Relaxed structures: In3Al2P5

Biaxial strain was applied to In3Al2P5 in the (001) plane. Positive strain is tensile. Indices refer to the conventional cell of the ordered crystal (C2/m). On the cubic axes of the simpler crystal in which Al and In aren't told apart, (001) is of the type {311}. The atoms and the rest of the lattice relaxed, so that the only stress is the imposed one.

In3Al2P5 (C2/m), -2.4% biaxial strain in the (001) plane, relaxed in r2SCAN (VASP):
{"group": "C2/m", "cell": {"a": 12.236, "b": 3.654, "c": 9.402, "beta": 119.34}, "sites": [["Al", "4i", 0.1952, 0, 0.7973], ["In", "2a", 0, 0, 0], ["In", "4i", 0.099, 0.5, 0.391], ["P", "2c", 0, 0, 0.5], ["P", "4i", 0.117, 0.5, 0.9035], ["P", "4i", 0.2082, 0, 0.2886]]}

In3Al2P5 (C2/m), -2.4% biaxial strain in the (001) plane, relaxed in PBEsol (VASP):
{"group": "C2/m", "cell": {"a": 12.164, "b": 3.637, "c": 9.41, "beta": 119.73}, "sites": [["Al", "4i", 0.1939, 0, 0.7947], ["In", "2a", 0, 0, 0], ["In", "4i", 0.0988, 0.5, 0.3893], ["P", "2c", 0, 0, 0.5], ["P", "4i", 0.1184, 0.5, 0.9059], ["P", "4i", 0.2094, 0, 0.29]]}

In3Al2P5 (C2/m), -1.2% biaxial strain in the (001) plane, relaxed in r2SCAN (VASP):
{"group": "C2/m", "cell": {"a": 12.386, "b": 3.698, "c": 9.338, "beta": 119.65}, "sites": [["Al", "4i", 0.1953, 0, 0.7979], ["In", "2a", 0, 0, 0], ["In", "4i", 0.0992, 0.5, 0.3916], ["P", "2c", 0, 0, 0.5], ["P", "4i", 0.117, 0.5, 0.9036], ["P", "4i", 0.2083, 0, 0.2888]]}

In3Al2P5 (C2/m), -1.2% biaxial strain in the (001) plane, relaxed in PBEsol (VASP):
{"group": "C2/m", "cell": {"a": 12.313, "b": 3.681, "c": 9.327, "beta": 119.91}, "sites": [["Al", "4i", 0.1941, 0, 0.7954], ["In", "2a", 0, 0, 0], ["In", "4i", 0.0991, 0.5, 0.3899], ["P", "2c", 0, 0, 0.5], ["P", "4i", 0.1182, 0.5, 0.906], ["P", "4i", 0.2096, 0, 0.2899]]}

In3Al2P5 (C2/m), +1.2% biaxial strain in the (001) plane, relaxed in r2SCAN (VASP):
{"group": "C2/m", "cell": {"a": 12.688, "b": 3.788, "c": 9.227, "beta": 120.23}, "sites": [["Al", "4i", 0.1955, 0, 0.7992], ["In", "2a", 0, 0, 0], ["In", "4i", 0.0993, 0.5, 0.3924], ["P", "2c", 0, 0, 0.5], ["P", "4i", 0.1173, 0.5, 0.9036], ["P", "4i", 0.2084, 0, 0.2887]]}

In3Al2P5 (C2/m), +1.2% biaxial strain in the (001) plane, relaxed in PBEsol (VASP):
{"group": "C2/m", "cell": {"a": 12.612, "b": 3.771, "c": 9.161, "beta": 120.2}, "sites": [["Al", "4i", 0.1943, 0, 0.7965], ["In", "2a", 0, 0, 0], ["In", "4i", 0.0992, 0.5, 0.3907], ["P", "2c", 0, 0, 0.5], ["P", "4i", 0.1181, 0.5, 0.9055], ["P", "4i", 0.21, 0, 0.2897]]}

In3Al2P5 (C2/m), +2.4% biaxial strain in the (001) plane, relaxed in r2SCAN (VASP):
{"group": "C2/m", "cell": {"a": 12.838, "b": 3.833, "c": 9.172, "beta": 120.53}, "sites": [["Al", "4i", 0.1956, 0, 0.7995], ["In", "2a", 0, 0, 0], ["In", "4i", 0.099, 0.5, 0.3927], ["P", "2c", 0, 0, 0.5], ["P", "4i", 0.1176, 0.5, 0.9035], ["P", "4i", 0.2083, 0, 0.2885]]}

In3Al2P5 (C2/m), +2.4% biaxial strain in the (001) plane, relaxed in PBEsol (VASP):
{"group": "C2/m", "cell": {"a": 12.762, "b": 3.815, "c": 9.082, "beta": 120.33}, "sites": [["Al", "4i", 0.1945, 0, 0.7969], ["In", "2a", 0, 0, 0], ["In", "4i", 0.0991, 0.5, 0.3911], ["P", "2c", 0, 0, 0.5], ["P", "4i", 0.1181, 0.5, 0.905], ["P", "4i", 0.2099, 0, 0.2892]]}

In3Al2P5 (C2/m), +2.4% biaxial strain in the (001) plane, other dimensions held, relaxed in r2SCAN (VASP):
{"group": "C2/m", "cell": {"a": 12.838, "b": 3.833, "c": 9.336, "beta": 120.54}, "sites": [["Al", "4i", 0.196, 0, 0.8001], ["In", "2a", 0, 0, 0], ["In", "4i", 0.0989, 0.5, 0.3927], ["P", "2c", 0, 0, 0.5], ["P", "4i", 0.1178, 0.5, 0.9026], ["P", "4i", 0.2078, 0, 0.288]]}

In3Al2P5 (C2/m), +2.4% biaxial strain in the (001) plane, other dimensions held, relaxed in PBEsol (VASP):
{"group": "C2/m", "cell": {"a": 12.762, "b": 3.815, "c": 9.304, "beta": 120.68}, "sites": [["Al", "4i", 0.1948, 0, 0.797], ["In", "2a", 0, 0, 0], ["In", "4i", 0.0989, 0.5, 0.3911], ["P", "2c", 0, 0, 0.5], ["P", "4i", 0.1185, 0.5, 0.9043], ["P", "4i", 0.2098, 0, 0.2891]]}
